Relaxed structures: Ge2SbGaTe5

In Ge2SbGaTe5, every Sb atom was replaced by In or Bi. Each began in the structure of Ge2SbGaTe5, and the atoms and the lattice relaxed within its symmetry.

Ge2BiGaTe5 (P3m1), relaxed in rev-vdW-DF2 (Quantum ESPRESSO):
{"group": "P3m1", "cell": {"a": 4.225, "c": 16.805}, "sites": [["Bi", "1a", 0, 0, 0.3256], ["Ga", "1a", 0, 0, 0.6776], ["Ge", "1b", "1/3", "2/3", 0.8887], ["Ge", "1c", "2/3", "1/3", 0.0952], ["Te", "1a", 0, 0, 0.9934], ["Te", "1b", "1/3", "2/3", 0.1961], ["Te", "1b", "1/3", "2/3", 0.5969], ["Te", "1c", "2/3", "1/3", 0.4349], ["Te", "1c", "2/3", "1/3", 0.7916]]}
